HfNbV2N4 (P3m1)

This crystal was derived from HfNbMo2N4 (P3m1; itself made from NbN by substitution) by replacing Mo by V.

r2SCAN: meta-GGA DFT, gave the structure
PBEsol: plane-wave DFT, relaxed for itself

Computing times, on virtual CPUs of a shared AMD EPYC server
Method | k-points | One run
r2SCAN | 15×15×4 | 74 s on 1 CPU
PBEsol | 15×15×4 | 46 s on 1 CPU
r2SCAN+rVV10 | 15×15×4 | 56 s on 1 CPU
HSE06 | 12×12×3 | 70 s on 4 CPUs
One run is the wall time to compute the 8-atom cell from scratch, at fixed geometry with those k-points, plus any analysis of its bands, orbitals and charges, which differs between methods.

The resistivity is only the part that phonons cause in a perfect, ordered crystal, by the Boltzmann equation with harmonic phonons and no thermal expansion. In tests, half of 74 compounds measured 1.1 to 2 times r2SCAN's value, or 1.2 to 2.1 times PBEsol's, in part from their defects. A quarter measured more, carbides often several times as much, and a few about a third less than was computed. Spin-orbit coupling is left out, and can matter with Hf: in tests with Ta, W, Re, Ir and Pt, leaving it out put the resistivity 4 to 36% low. The mean over directions is the inverse of the mean conductivity, and is near a polycrystal's value.

data_HfNbV2N4
_symmetry_space_group_name_H-M 'P3m1'
_symmetry_Int_Tables_number 156
_cell_length_a 2.917
_cell_length_b 2.917
_cell_length_c 10.681
_cell_angle_alpha 90
_cell_angle_beta 90
_cell_angle_gamma 120
loop_
_atom_site_label
_atom_site_fract_x
_atom_site_fract_y
_atom_site_fract_z
N1 0.3333 0.6667 0.2506
N2 0.3333 0.6667 0.0165
N3 0.3333 0.6667 0.7463
N4 0.3333 0.6667 0.487
Nb1 0.6667 0.3333 0.6184
V1 0 0 0.3682
V2 0.6667 0.3333 0.131
Hf1 0 0 0.8821

At 0 K, r2SCAN finds no imaginary vibration in a supercell of 400 atoms.

Property | Method and value
Formation energy (eV/atom) | r2SCAN gives −1.301, PBEsol gives −1.316
Volume per atom (Å³) | r2SCAN gives 9.84, PBEsol gives 9.65
Resistivity from phonons at 300 K (mean over directions), in μΩ cm | r2SCAN gives 35.6, PBEsol gives 27.9
Bulk modulus (GPa) | PBEsol gives 317

It has no band gap in r2SCAN. It has none in HSE06 either.